Bi4Sb2S2Te7 (P1)

The starting structure is that of Bi2Te3 (R-3m), with 2/9 of the Te replaced by S and 1/3 of the Bi replaced by Sb in one ordered arrangement.

rVV10: plane-wave DFT (our DFT code), gave the structure
HSE06+D3(BJ): hybrid DFT (VASP), at the rVV10 geometry

Computing times, on virtual CPUs of a shared AMD EPYC server
Method | k-points | One run
rVV10 (our DFT code) | 6×3×3 | 3.2 min on 2 CPUs
r2SCAN+D3(BJ) (VASP) | 6×3×3 | not given
TASK (VASP) | 6×3×3 | not given
HSE06+D3(BJ) (VASP) | 4×2×2 | not given
One run is the wall time to compute the 15-atom cell from scratch, at fixed geometry with those k-points, plus any analysis of its bands, orbitals and charges, which differs between methods. Semilocal runs correct the energies, forces and stresses of HSE06+D3(BJ) (VASP) for a coarse k-mesh, and a single run's time leaves them out.

The relaxed crystal lies within 0.1 Å of the higher symmetry Cm. In a test of crystals so near a higher symmetry, about one in twenty had stopped over 1 meV per atom short of its minimum. Spin-orbit coupling is left out of the properties listed below, though the crystal holds Bi, Sb and Te. The formation energy's elemental references include the S8 molecule. The HSE06+D3(BJ) k-mesh is coarse, which can put its gap about 0.05 eV off. The geometry comes from the rVV10 functional, which tends to make lattice constants too large, by up to about 3%.

Property | Method and value
Band gap (eV) | rVV10 gives 0.23, HSE06+D3(BJ) gives 0.57
Formation energy (eV/atom) | rVV10 gives −0.234
Volume per atom (Å³) | rVV10 gives 33.47

The rVV10 gap is so narrow that the bands may be crossed or inverted.

At 0 K, the machine-learned potential PET-OMat-S+D3(BJ) finds no imaginary vibration in a supercell of 60 atoms.

Triclinic, P1 (No. 1), with a = 4.356 Å, b = 11.331 Å, c = 11.572 Å, α = 116.0°, β = 100.8°, γ = 90.0°
S (0.845, 0.3273, 0.6969), (0.332, 0.0024, 0.6644)
Sb (0.279, 0.1957, 0.5453), (0.400, 0.8077, 0.8009)
Te (0.464, 0.6277, 0.9296), (0.001, 0.0065, 0.0031), (0.812, 0.6354, 0.6245), (0.205, 0.3733, 0.4078), (0.147, 0.6390, 0.2941), (0.666, 0.0066, 0.3372), (0.517, 0.3660, 0.0343)
Bi (0.602, 0.2100, 0.2034), (0.743, 0.8202, 0.4861), (0.921, 0.1853, 0.8425), (0.066, 0.7968, 0.1299)